Computed properties of Ti3Pt4Si4 (Immm)

Ti3Pt4Si4 was modelled from Zr3Pt4Si4 (Immm) by replacing Zr by Ti.

Structure relaxed by r2SCAN in our DFT code. Relaxed separately: the hybrid HSE06 (our DFT code) and PBEsol (our DFT code).

Computing times, on virtual CPUs of a shared AMD EPYC server
Method | k-points | One run
r2SCAN (our DFT code) | 7×7×7 | 80 s on 1 CPU
PBEsol (our DFT code) | 7×7×7 | 62 s on 1 CPU
LAK (VASP) | 7×7×7 | not given
SCAN+rVV10 (VASP) | 7×7×7 | not given
HSE06 (our DFT code) | 7×7×7 | 59 s on 8 CPUs
HISS (our DFT code) | 7×7×7 | 72 s on 8 CPUs
One run is the wall time to compute the 11-atom cell from scratch, at fixed geometry with those k-points, plus any analysis of its bands, orbitals and charges, which differs between methods.

HSE06 tends to make a metal's bands too wide and its moments too large, so a GGA is often nearer to measurement. The density of states is a broadened average over interpolated bands, and can be 20% or more from the value at the Fermi level itself.

The crystal is orthorhombic (Immm). Its primitive cell in JSON:
{"lattice_angstrom": [[-3.8939, 0.0, 0.0], [0.0, 6.7692, 0.0], [1.947, -3.3846, -6.3178]], "species": ["Si", "Si", "Si", "Si", "Ti", "Ti", "Ti", "Pt", "Pt", "Pt", "Pt"], "fractional": [[0.5, 0.6794, 0.0], [0.5, 0.3206, 0.0], [0.7865, 0.7865, 0.5731], [0.2135, 0.2135, 0.4269], [0.0, 0.0, 0.0], [0.115, 0.615, 0.2301], [0.885, 0.385, 0.7699], [0.6719, 0.9646, 0.3438], [0.3281, 0.0354, 0.6562], [0.6719, 0.3791, 0.3438], [0.3281, 0.6209, 0.6562]]}

Property | r2SCAN | HSE06 | PBEsol
Formation energy (eV/atom) | −0.902 | −0.987 | −0.901
Volume per atom (Å³) | 15.14 | 15.01 | 14.95
Bulk modulus (GPa) | 201 | n/a | 203
Density of states within 0.4 eV of E_F (states/eV per atom) | 0.47 | 0.25 | 0.55
Shear modulus (GPa) | 83 | n/a | 82
Debye temperature from elasticity (K) | 383 | n/a | 380

It has no band gap in r2SCAN, and the states at the Fermi level are mainly Ti d. It has none in HSE06 or HISS either.

At 0 K, PBEsol finds no imaginary vibration at the zone centre.